Relaxed structures from a DFT study of Mg on Ga's site in GaP (F-43m)

They can include metastable forms, forms that only their symmetry keeps from distorting, and reference structures, such as a clean host or a free molecule. Many lattices were held, and may come from another functional.

A supercell with the defect (31 Ga, 1 Mg and 32 P atoms, charge -1), relaxed in r2SCAN:
64
Lattice="0 10.9335 0 -10.9335 0 0 0 0 10.9335" pbc="T T T"
Ga -5.467 -0.001 0.001
Ga -8.194 2.739 0.026
Ga -5.467 5.466 0.001
Ga -0.001 5.466 0.001
Ga -2.741 8.193 0.025
Mg 0 10.932 0.001
P -9.515 1.419 1.417
P -4.094 1.367 1.365
P -6.82 4.113 1.368
P -1.365 4.095 1.365
P -9.567 6.84 1.365
P -4.112 6.821 1.367
P -1.418 9.516 1.417
P -6.839 9.568 1.365
Ga -8.194 0.025 2.741
Ga -10.909 2.739 2.74
Ga -5.465 2.729 2.731
Ga -8.204 5.468 2.731
Ga -2.73 5.464 2.731
Ga -5.47 8.203 2.731
Ga -0.026 8.193 2.741
Ga -2.74 10.908 2.741
P -6.82 1.369 4.112
P -1.365 1.367 4.094
P -9.565 4.113 4.112
P -4.098 4.1 4.098
P -6.834 6.835 4.098
P -1.367 6.821 4.112
P -9.567 9.568 4.094
P -4.112 9.566 4.112
Ga -5.467 -0.001 5.467
Ga -0.001 -0.001 5.467
Ga -8.204 2.729 5.47
Ga -2.731 2.729 5.465
Ga -5.467 5.466 5.467
Ga -0.001 5.466 5.467
Ga -8.204 8.203 5.465
Ga -2.731 8.203 5.47
P -9.567 1.367 6.839
P -4.112 1.369 6.82
P -6.834 4.1 6.834
P -1.368 4.113 6.82
P -9.565 6.821 6.82
P -4.098 6.835 6.834
P -6.82 9.566 6.82
P -1.365 9.568 6.839
Ga -2.741 0.025 8.194
Ga -5.47 2.729 8.204
Ga -0.026 2.739 8.194
Ga -8.204 5.464 8.204
Ga -2.731 5.469 8.204
Ga -10.909 8.193 8.194
Ga -5.465 8.203 8.204
Ga -8.194 10.908 8.194
P -1.417 1.418 9.515
P -9.515 9.516 9.515
P -6.839 1.367 9.567
P -9.567 4.095 9.567
P -4.112 4.113 9.565
P -6.82 6.821 9.565
P -1.365 6.84 9.567
P -4.094 9.568 9.567
Ga -2.74 2.739 10.909
Ga -8.194 8.193 10.909

A supercell with the defect (107 Ga, 1 Mg and 108 P atoms, charge -1), relaxed in r2SCAN:
216
Lattice="0 16.4002 0 -16.4002 0 0 0 0 16.4002" pbc="T T T"
Ga -10.943 0 0
Ga -5.457 0 0
Mg 0.001 0.001 -0.001
Ga -13.658 2.742 0.028
Ga -8.2 2.732 0
Ga -10.923 5.477 0.002
Ga -5.477 5.477 -0.002
Ga 0 5.458 0
Ga -13.668 8.2 0
Ga -8.2 8.2 0
Ga -2.732 8.2 0
Ga -10.923 10.923 -0.002
Ga -5.477 10.924 0.002
Ga 0 10.943 0
Ga -8.2 13.668 0
Ga -2.742 13.659 0.027
P -14.979 1.421 1.423
P -9.568 1.366 1.367
P -4.093 1.367 1.366
P -12.28 4.12 1.368
P -6.834 4.101 1.368
P -1.366 4.092 1.366
P -15.034 6.832 1.367
P -9.561 6.84 1.369
P -4.101 6.834 1.368
P -12.3 9.567 1.368
P -6.839 9.561 1.369
P -1.366 9.568 1.366
P -15.034 12.308 1.366
P -9.566 12.3 1.368
P -4.12 12.28 1.367
P -12.308 15.034 1.366
P -6.832 15.034 1.366
P -1.421 14.98 1.421
Ga -13.658 0.027 2.743
Ga -8.2 0 2.732
Ga -16.373 2.743 2.743
Ga -10.933 2.735 2.736
Ga -5.461 2.727 2.727
Ga -13.664 5.467 2.736
Ga -8.199 5.466 2.734
Ga -2.727 5.461 2.727
Ga -10.934 8.202 2.734
Ga -5.466 8.199 2.734
Ga 0 8.2 2.732
Ga -13.673 10.94 2.727
Ga -8.201 10.934 2.734
Ga -2.735 10.934 2.735
Ga -10.94 13.673 2.727
Ga -5.466 13.665 2.735
Ga -0.027 13.659 2.742
Ga -2.742 16.374 2.742
P -12.28 1.368 4.121
P -6.834 1.368 4.101
P -1.366 1.367 4.093
P -15.032 4.121 4.121
P -9.564 4.102 4.102
P -4.098 4.099 4.098
P -12.298 6.836 4.102
P -6.833 6.833 4.101
P -1.368 6.834 4.101
P -15.032 9.567 4.101
P -9.567 9.568 4.101
P -4.102 9.565 4.102
P -12.302 12.302 4.098
P -6.835 12.298 4.102
P -1.367 12.281 4.12
P -15.034 15.034 4.093
P -9.566 15.033 4.1
P -4.12 15.033 4.12
Ga -10.923 0.002 5.477
Ga 0 0 5.457
Ga -13.665 2.735 5.468
Ga -8.199 2.734 5.466
Ga -2.727 2.727 5.461
Ga -10.933 5.467 5.467
Ga -5.464 5.464 5.464
Ga 0.002 5.477 5.477
Ga -13.666 8.202 5.466
Ga -8.2 8.2 5.466
Ga -2.734 8.199 5.466
Ga -10.936 10.936 5.464
Ga -5.467 10.934 5.467
Ga -0.002 10.924 5.477
Ga -13.673 13.673 5.46
Ga -8.201 13.666 5.466
Ga -2.735 13.665 5.466
Ga -5.477 16.398 5.477
P -15.034 1.366 6.832
P -9.561 1.369 6.84
P -4.101 1.368 6.833
P -12.298 4.102 6.836
P -6.833 4.101 6.833
P -1.368 4.101 6.834
P -15.031 6.839 6.84
P -9.566 6.834 6.834
P -4.101 6.833 6.833
P -12.299 9.567 6.833
P -6.834 9.567 6.834
P -1.369 9.561 6.839
P -15.032 12.3 6.833
P -9.567 12.299 6.833
P -4.102 12.298 6.835
P -12.3 15.033 6.834
P -6.839 15.031 6.839
P -1.366 15.034 6.832
Ga -13.668 0 8.2
Ga -8.2 0 8.2
Ga -2.732 0 8.2
Ga -10.934 2.734 8.202
Ga -5.466 2.734 8.199
Ga 0 2.732 8.2
Ga -13.666 5.466 8.202
Ga -8.2 5.466 8.2
Ga -2.734 5.466 8.199
Ga -10.934 8.2 8.2
Ga -5.466 8.2 8.2
Ga 0 8.2 8.2
Ga -13.666 10.934 8.199
Ga -8.2 10.934 8.2
Ga -2.734 10.934 8.201
Ga -10.934 13.666 8.199
Ga -5.466 13.666 8.201
Ga 0 13.668 8.2
P -12.3 1.367 9.567
P -6.84 1.369 9.561
P -1.367 1.366 9.568
P -15.033 4.1 9.567
P -9.568 4.101 9.568
P -4.102 4.102 9.564
P -12.299 6.833 9.568
P -6.834 6.834 9.566
P -1.369 6.84 9.561
P -15.031 9.561 9.561
P -9.566 9.566 9.566
P -4.101 9.568 9.567
P -12.298 12.298 9.564
P -6.833 12.299 9.567
P -1.368 12.3 9.566
P -15.034 15.034 9.568
P -9.561 15.031 9.561
P -4.101 15.033 9.566
Ga -5.477 0.002 10.923
Ga 0 0 10.943
Ga -13.673 2.727 10.94
Ga -8.202 2.734 10.934
Ga -2.736 2.736 10.933
Ga -10.936 5.464 10.936
Ga -5.467 5.467 10.933
Ga -0.002 5.477 10.923
Ga -13.666 8.198 10.934
Ga -8.2 8.2 10.934
Ga -2.734 8.202 10.934
Ga -10.933 10.933 10.933
Ga -5.464 10.936 10.936
Ga 0.002 10.923 10.923
Ga -13.665 13.664 10.933
Ga -8.199 13.666 10.934
Ga -2.727 13.673 10.939
Ga -10.923 16.398 10.923
P -15.035 1.366 12.308
P -9.567 1.367 12.3
P -4.121 1.368 12.28
P -12.302 4.098 12.302
P -6.836 4.102 12.298
P -1.368 4.12 12.28
P -15.033 6.833 12.3
P -9.568 6.833 12.299
P -4.102 6.836 12.298
P -12.298 9.564 12.298
P -6.833 9.567 12.299
P -1.368 9.567 12.3
P -15.032 12.279 12.28
P -9.564 12.298 12.298
P -4.098 12.302 12.302
P -12.28 15.033 12.28
P -6.834 15.033 12.3
P -1.366 15.034 12.308
Ga -8.2 0 13.668
Ga -2.743 0.027 13.657
Ga -10.94 2.727 13.673
Ga -5.468 2.735 13.665
Ga -0.028 2.742 13.658
Ga -13.673 5.46 13.673
Ga -8.202 5.466 13.666
Ga -2.736 5.467 13.665
Ga -10.934 8.198 13.666
Ga -5.466 8.202 13.666
Ga 0 8.2 13.668
Ga -13.665 10.933 13.665
Ga -8.199 10.934 13.666
Ga -2.727 10.94 13.673
Ga -16.373 13.658 13.657
Ga -10.933 13.664 13.665
Ga -5.461 13.673 13.673
Ga -13.658 16.372 13.658
P -12.308 1.366 15.035
P -6.832 1.366 15.034
P -1.423 1.421 14.979
P -15.035 4.092 15.035
P -9.567 4.1 15.033
P -4.121 4.121 15.032
P -12.3 6.833 15.033
P -6.84 6.839 15.031
P -1.367 6.832 15.034
P -15.034 9.568 15.034
P -9.561 9.561 15.031
P -4.101 9.567 15.032
P -12.28 12.279 15.032
P -6.833 12.3 15.032
P -1.366 12.308 15.034
P -14.979 14.977 14.979
P -9.568 15.033 15.034
P -4.093 15.034 15.034
Ga -2.743 2.743 16.373
Ga -13.658 13.657 16.373

A supercell with the defect (31 Ga, 1 Mg and 32 P atoms, charge -1), relaxed in HSE06 with r2SCAN's correction to the forces for the k-mesh:
64
Lattice="0 10.9251 0 -10.9251 0 0 0 0 10.9251" pbc="T T T"
Ga -5.463 -0.001 0.001
Ga -8.187 2.738 0.024
Ga -5.463 5.462 0
Ga 0 5.462 0
Ga -2.739 8.186 0.024
Mg -0.002 10.923 0.002
P -9.507 1.418 1.417
P -4.091 1.366 1.364
P -6.815 4.11 1.367
P -1.365 4.092 1.365
P -9.56 6.834 1.365
P -4.109 6.816 1.367
P -1.419 9.507 1.419
P -6.833 9.56 1.365
Ga -8.188 0.024 2.738
Ga -10.901 2.737 2.738
Ga -5.461 2.727 2.728
Ga -8.198 5.464 2.728
Ga -2.728 5.46 2.728
Ga -5.465 8.197 2.728
Ga -0.025 8.186 2.739
Ga -2.739 10.901 2.739
P -6.815 1.368 4.109
P -1.365 1.366 4.091
P -9.558 4.11 4.109
P -4.095 4.096 4.095
P -6.829 6.83 4.095
P -1.367 6.816 4.109
P -9.559 9.561 4.091
P -4.109 9.558 4.109
Ga -5.463 0 5.463
Ga 0 -0.001 5.463
Ga -8.197 2.728 5.465
Ga -2.728 2.728 5.461
Ga -5.463 5.462 5.463
Ga 0 5.462 5.463
Ga -8.198 8.197 5.461
Ga -2.728 8.197 5.465
P -9.559 1.366 6.833
P -4.109 1.368 6.815
P -6.829 4.096 6.829
P -1.367 4.11 6.815
P -9.558 6.816 6.815
P -4.096 6.83 6.829
P -6.815 9.558 6.815
P -1.365 9.56 6.833
Ga -2.738 0.024 8.188
Ga -5.465 2.728 8.197
Ga -0.024 2.738 8.187
Ga -8.197 5.46 8.197
Ga -2.729 5.464 8.198
Ga -10.901 8.187 8.188
Ga -5.461 8.197 8.198
Ga -8.187 10.901 8.187
P -1.416 1.418 9.507
P -9.507 9.508 9.506
P -6.833 1.366 9.559
P -9.559 4.092 9.559
P -4.109 4.11 9.557
P -6.815 6.816 9.558
P -1.365 6.834 9.559
P -4.091 9.561 9.559
Ga -2.738 2.737 10.901
Ga -8.188 8.187 10.901

A supercell with the defect (31 Ga, 1 Mg and 32 P atoms, charge -1), relaxed in PBEsol with r2SCAN's correction to the forces for the k-mesh:
64
Lattice="0 10.9486 0 -10.9486 0 0 0 0 10.9486" pbc="T T T"
Ga -5.475 -0.001 0.001
Ga -8.206 2.743 0.026
Ga -5.475 5.473 0.001
Ga -0.001 5.474 0.001
Ga -2.745 8.204 0.025
Mg -0.001 10.947 0.001
P -9.531 1.418 1.417
P -4.098 1.369 1.367
P -6.83 4.119 1.37
P -1.367 4.1 1.367
P -4.117 6.831 1.369
P -9.58 6.851 1.367
P -1.417 9.531 1.417
P -6.849 9.582 1.367
Ga -8.205 0.024 2.745
Ga -10.924 2.744 2.745
Ga -5.472 2.733 2.734
Ga -8.216 5.476 2.734
Ga -2.734 5.471 2.734
Ga -5.477 8.215 2.734
Ga -0.025 8.204 2.745
Ga -2.745 10.924 2.745
P -6.829 1.371 4.118
P -1.367 1.369 4.098
P -9.578 4.119 4.118
P -4.104 4.105 4.104
P -6.843 6.845 4.104
P -1.369 6.831 4.117
P -9.58 9.582 4.098
P -4.117 9.579 4.117
Ga -0.001 -0.001 5.475
Ga -8.216 2.733 5.478
Ga -2.734 2.733 5.472
Ga -5.475 5.474 5.475
Ga -0.001 5.474 5.475
Ga -8.216 8.214 5.473
Ga -2.734 8.215 5.477
Ga -5.475 10.947 5.475
P -9.58 1.368 6.849
P -4.118 1.371 6.829
P -6.844 4.105 6.844
P -1.37 4.119 6.83
P -9.578 6.831 6.829
P -4.104 6.845 6.843
P -6.83 9.579 6.83
P -1.367 9.582 6.849
Ga -2.745 0.025 8.205
Ga -5.478 2.733 8.216
Ga -0.026 2.743 8.205
Ga -8.216 5.471 8.216
Ga -2.734 5.476 8.216
Ga -10.925 8.204 8.205
Ga -5.473 8.214 8.216
Ga -8.205 10.923 8.205
P -1.417 1.418 9.531
P -9.53 9.531 9.53
P -6.849 1.368 9.58
P -9.58 4.099 9.58
P -4.118 4.119 9.578
P -6.829 6.83 9.578
P -1.367 6.851 9.58
P -4.098 9.582 9.58
Ga -2.745 2.744 10.924
Ga -8.205 8.204 10.924
